Relaxed structures: HfZr2MoC4

Films of HfZr2MoC4 with (010) faces were cut to different thicknesses. Each has the bulk's composition, and bare surfaces. Indices refer to the conventional cell of the ordered crystal (C2/m). On the hexagonal axes of the simpler crystal in which Mo and Hf aren't told apart, (010) is of the type {11-20}. The in-plane lattice was held at the bulk's, and all atoms relaxed.

The (010) surface of HfZr2MoC4 (C2/m), 4.8 Å film, relaxed in PBEsol:
24
Lattice="5.5736 -0.0004 0 -1.8675 10.5345 0 0 0 16.2216" pbc="T T F"
C 1.631 1.119 6.447
C 2.075 9.413 6.447
Zr 3.838 2.677 6.572
C -0.021 4.005 6.595
Hf 1.853 5.266 6.61
C 3.728 6.527 6.595
Zr -0.131 7.856 6.572
Mo 0 -0.001 6.8
Hf 2.787 -0.001 8.111
C 4.648 1.339 8.111
Zr 0.994 2.633 8.111
C 2.848 3.988 8.111
Mo -0.933 5.266 8.111
C 0.859 6.544 8.111
Zr 2.713 7.9 8.111
C -0.941 9.193 8.111
Mo 0 -0.001 9.422
Zr 3.838 2.677 9.65
C -0.021 4.005 9.626
Hf 1.853 5.266 9.612
C 3.728 6.527 9.626
Zr -0.131 7.856 9.65
C 1.631 1.119 9.775
C 2.075 9.413 9.775

The (010) surface of HfZr2MoC4 (C2/m), 6.4 Å film, relaxed in PBEsol:
32
Lattice="5.5736 -0.0004 0 -1.8675 10.5345 0 0 0 17.8321" pbc="T T F"
C 1.62 1.107 6.537
C 2.087 9.425 6.537
Zr 3.779 2.625 6.572
C -0.046 4 6.562
Hf 1.853 5.266 6.559
C 3.753 6.532 6.562
Zr -0.072 7.907 6.572
Mo 0 -0.001 6.982
Mo -0.933 5.266 7.894
C 2.819 3.978 7.973
C 0.888 6.554 7.973
Hf 2.787 -0.001 8.11
C 4.613 1.342 8.128
Zr 0.941 2.641 8.056
Zr 2.766 7.891 8.056
C -0.907 9.19 8.128
C 0.027 3.923 9.704
Hf 1.853 5.266 9.722
C 3.68 6.609 9.704
Zr 3.699 2.624 9.776
Zr 0.008 7.908 9.776
C 1.822 1.287 9.859
C 1.885 9.245 9.859
Mo -1.867 10.533 9.938
Mo -0.933 5.266 10.85
C 4.687 1.265 11.27
Zr 0.862 2.64 11.26
C 3.021 4.157 11.295
C 0.686 6.375 11.295
Zr 2.845 7.892 11.26
C -0.98 9.267 11.27
Hf 0.92 10.533 11.273

The (010) surface of HfZr2MoC4 (C2/m), 8.1 Å film, relaxed in PBEsol:
40
Lattice="5.5736 -0.0004 0 -1.8675 10.5345 0 0 0 19.4425" pbc="T T F"
C 1.619 1.129 6.475
C 2.089 9.402 6.475
Zr 3.797 2.616 6.581
C -0.048 4.011 6.593
Hf 1.854 5.266 6.594
C 3.755 6.52 6.593
Zr -0.09 7.914 6.581
Mo -1.867 10.533 6.893
Mo -0.932 5.265 7.922
C 2.826 3.982 8.01
C 0.882 6.549 8.01
C 4.655 1.301 8.119
Zr 0.955 2.642 8.089
Zr 2.753 7.889 8.09
C -0.947 9.23 8.12
Hf 0.92 10.533 8.092
C 1.84 1.266 9.721
Zr 3.732 2.673 9.721
C -0.006 3.988 9.72
Hf 1.854 5.266 9.721
C 3.713 6.543 9.722
Zr -0.024 7.858 9.722
C 1.867 9.266 9.721
Mo -1.867 10.533 9.721
C 4.654 1.301 11.323
C -0.947 9.231 11.323
Hf 2.787 -0.001 11.351
Zr 0.954 2.643 11.352
C 2.825 3.983 11.433
C 0.881 6.549 11.433
Zr 2.752 7.889 11.353
Mo 4.639 5.267 11.52
Mo 0 -0.001 12.549
C -0.048 4.011 12.849
Hf 1.853 5.266 12.848
C 3.755 6.52 12.85
Zr 3.797 2.617 12.862
Zr -0.09 7.915 12.862
C 1.618 1.129 12.968
C 2.088 9.402 12.968
